Cubic CoPt7 from first principles

CoPt7 was built from Co (Fm-3m) by replacing 87.5% of the Co by Pt in an ordered pattern. The last r2SCAN run on this cell left a stress of 1.1 GPa, so it isn't at rest in the electronic state that this run found.

VASP relaxed the cell in r2SCAN, with PBE PAW potentials (Co, Pt), a 450 eV cutoff, Gaussian smearing of 0.1 eV. That geometry also served for PBEsol+SOC (VASP). A copy was also relaxed with PBEsol (VASP).

Computing times, on virtual CPUs of a shared Intel Xeon server
Method | k-points | One run
r2SCAN (VASP) | 9×9×9 | not given
r2SCAN (GPAW) | 9×9×9 | 7 min on 8 CPUs
PBEsol (VASP) | 9×9×9 | not given
PBEsol+SOC (VASP) | 9×9×9 | not given
OFR2 (VASP) | 9×9×9 | not given
SCAN (VASP) | 9×9×9 | not given
PBEsol+DMFT (w2dynamics) | 12×12×12 | not given
One run is the wall time to compute the 8-atom cell from scratch, at fixed geometry with those k-points, plus any analysis of its bands, orbitals and charges, which differs between methods. DMFT's k-points and times are for primitive cells, which can have fewer atoms, and one run covers its bands and all the iterations of its loop.

r2SCAN tends to overstate a metal's moments. Bulk CoPt7 was computed with parallel spins. At its relaxed geometry under PBEsol, the lower of two antiparallel starts ends about 40 meV per magnetic atom higher, and no other order was tried. That test may not hold for r2SCAN, which finds much larger moments.

The crystal is cubic (Fm-3m). Its primitive cell in POSCAR format:
CoPt7
1.0
0 3.9085 3.9085
3.9085 0 3.9085
3.9085 3.9085 0
Pt Co
7 1
Direct
0 0 0
0 0 0.5
0 0.5 0
0 0.5 0.5
0.5 0 0
0.5 0 0.5
0.5 0.5 0
0.5 0.5 0.5

Property | Method and value
Formation energy (eV/atom) | r2SCAN gives −0.087, PBEsol gives −0.022
Spin moment per atom (μB) | r2SCAN gives 0.58, PBEsol gives 0.47, PBEsol+SOC gives 0.42
Volume per atom (Å³) | r2SCAN gives 14.93, PBEsol gives 14.58
Bulk modulus (GPa) | PBEsol gives 278

It has no band gap in r2SCAN, and the states at the Fermi level are mainly Pt d. Dynamical mean-field theory (PBEsol+DMFT in w2dynamics; U = 7.3 eV and J = 0.88 eV on Co d) describes the paramagnet at 600 K. Such results depend on U and J. The paramagnet is a metal whose carriers scatter off the localised d electrons of Co, so no mass enhancement is given. It has unscreened d moments of up to 1.9 μB.

At 0 K, the machine-learned potential PET-OMat-S finds no imaginary vibration in a supercell of 64 atoms. Its r2SCAN energy of mixing from Co and Pt in the Fm-3m structure is −87 meV/atom.